Crystal record: Cu4Al3GaTe8 (C2)

Cu4Al3GaTe8 was built from CuGaTe2 (I-42d) by replacing 75% of the Ga by Al in an ordered pattern.

We optimised the atoms and lattice with plane-wave r2SCAN in VASP, keeping the symmetry. We then ran the hybrid HSE06 (VASP) on the result. For comparison we relaxed it with PBEsol (VASP).

Computing times, on virtual CPUs of a shared AMD EPYC server
Method | k-points | One run
r2SCAN (VASP) | 4×4×3 | not given
r2SCAN (GPAW) | 4×4×3 | 23 min on 8 CPUs
PBEsol (VASP) | 4×4×3 | not given
HSE06 (VASP) | 2×2×2 | not given
One run is the wall time to compute the 16-atom cell from scratch, at fixed geometry with those k-points, plus any analysis of its bands, orbitals and charges, which differs between methods.

Spin-orbit coupling is left out of the properties listed below, though the crystal holds Te.

The crystal is monoclinic (C2). Its primitive cell in POSCAR format:
Cu4Al3GaTe8
1.0
-3.0207 3.0205 -5.9996
3.0207 -3.0205 -5.9996
-6.0444 -6.0441 0
Cu Al Ga Te
4 3 1 8
Direct
0.9997 0.5001 0.7502
0.5001 0.9997 0.2498
0.9991 0.9991 0
0.5007 0.5007 0.5
0.5004 0.9998 0.7502
0.9998 0.5004 0.2498
0.0002 0.0002 0.5
0.4999 0.4999 0
0.6302 0.6207 0.7451
0.1288 0.1212 0.2458
0.1195 0.6295 0.9953
0.621 0.1292 0.4961
0.1212 0.1288 0.7542
0.6207 0.6302 0.2549
0.1292 0.621 0.5039
0.6295 0.1195 0.0047

Property | Method and value
Band gap (eV) | r2SCAN gives 1.04, HSE06 gives 1.67, PBEsol gives 0.69
Formation energy (eV/atom) | r2SCAN gives −0.410, PBEsol gives −0.278
Volume per atom (Å³) | r2SCAN gives 27.38, PBEsol gives 26.88
Harmonic-mean electron mass (m_e) | PBEsol gives 0.105
Harmonic-mean hole mass (m_e) | r2SCAN gives 0.27, PBEsol gives 0.21

In r2SCAN the gap is direct in this ordered cell; the valence edge is mainly Cu d and Te p; the conduction edge is mainly Ga s, Te s and Te p.

At 0 K, the machine-learned potential SevenNet-0 finds no imaginary vibration at the zone centre.